Crystal record: Ni2Mn2O7 (Fd-3m)

The starting structure is that of In2Mn2O7 (Fd-3m), with Mn replaced by Ni, and In replaced by Mn.

Method
VASP relaxed the atoms and the lattice in PBE+U, with PBE PAW potentials (O, Mn_pv, Ni_pv), a 520 eV cutoff, Gaussian smearing of 0.05 eV, U = 3.9 eV on Mn d, U = 6.2 eV on Ni d and 4×4×4 k-points along the computed cell's own vectors. r2SCAN was run once at that geometry, with no U, from the same starting spins. The spins are collinear and spin–orbit coupling is left out, so no moment has an orbital part. An atom's moment is the part within a sphere round it, so the atoms' moments needn't add up to the cell's. In a test, such moments on V to Ni lay typically 0.2 to 0.4 μB from measured ordered moments. In a test, a search of spin orders like the one below ended with antiparallel spins for three in four known antiferromagnets, and with parallel ones for seven in eight ferromagnets.

Computing times, on virtual CPUs of a shared server
Method | k-points | Work | Runs | Total CPU time
PBE+U (VASP) | 4×4×4 | 1 cell of 22 atoms, relaxed | 10 | 8.8 h
r2SCAN (VASP) | 4×4×4 | 1 cell of 22 atoms, fixed geometry | 1 | 20 min
A total includes any relaxation, mostly from another method's geometry, and further runs for band edges, spin states, other properties or references, whose cells and meshes can differ.

In a metal, r2SCAN tends to overstate moments. The PBE+U formation energy is against the pure elements, each relaxed by the same method but with no U on Mn or Ni. It includes the fitted corrections of Wang et al. (2021) that the Materials Project uses: −0.687 eV for each O, −1.668 eV for each Mn and −2.541 eV for each Ni. In a test on known compounds, such values lay typically 0.05 eV per atom from measured enthalpies, and over 0.18 in one case of ten. It doesn't show whether the crystal is stable against other compounds.

Structure
The crystal is cubic (Fd-3m). Its 22-atom cell in extended XYZ format, in Å:
22
Lattice="0 4.7507 4.7507 4.7507 0 4.7507 4.7507 4.7507 0" pbc="T T T"
O 4.751 4.751 6.792
O 4.751 4.751 2.709
O 4.751 6.792 4.751
O 4.751 2.709 4.751
O 6.792 4.751 4.751
O 2.709 4.751 4.751
O 7.126 7.126 5.085
O 7.126 7.126 9.167
O 7.126 5.085 7.126
O 7.126 9.167 7.126
O 5.085 7.126 7.126
O 9.167 7.126 7.126
O 2.375 2.375 2.375
O 0 0 0
Mn 1.188 3.563 3.563
Mn 3.563 1.188 3.563
Mn 3.563 3.563 1.188
Mn 1.188 1.188 1.188
Ni 5.938 3.563 3.563
Ni 3.563 5.938 3.563
Ni 3.563 3.563 5.938
Ni 5.938 5.938 5.938

Spin moments in μB, in the same order of atoms:
PBE+U: −0.32 −0.32 −0.32 −0.32 −0.32 −0.32 −0.32 −0.32 −0.32 −0.32 −0.32 −0.32 −0.26 −0.26 4.20 4.20 4.20 4.20 0.89 0.89 0.89 0.89
r2SCAN: −0.08 −0.08 −0.08 −0.08 −0.08 −0.08 −0.08 −0.08 −0.08 −0.08 −0.08 −0.08 −0.16 −0.16 3.98 3.98 3.98 3.98 0.26 0.26 0.26 0.26

Results
Net spin moment of the 22-atom cell: PBE+U gives 16.00 μB, r2SCAN gives 16.00 μB
Formation energy: PBE+U gives −1.242 eV/atom
Volume: PBE+U gives 9.75 Å³ per atom

In PBE+U the state given has parallel spins, and no gap or one of under 0.1 eV. Its spins started with sizes of 5 μB on Mn and 1 μB on Ni. The crystal was first relaxed from a start with parallel spins, and two other patterns of signs were then tried at that geometry. The first state is the one given. The nearest other had antiparallel spins that cancel, and lay 156 meV per atom of Mn or Ni above it. An order that wasn't tried may lie lower. The relaxation kept the symmetry of the atoms and their starting spins. Any distortions of under 0.02 Å were then averaged out. r2SCAN reached another spin state than PBE+U did.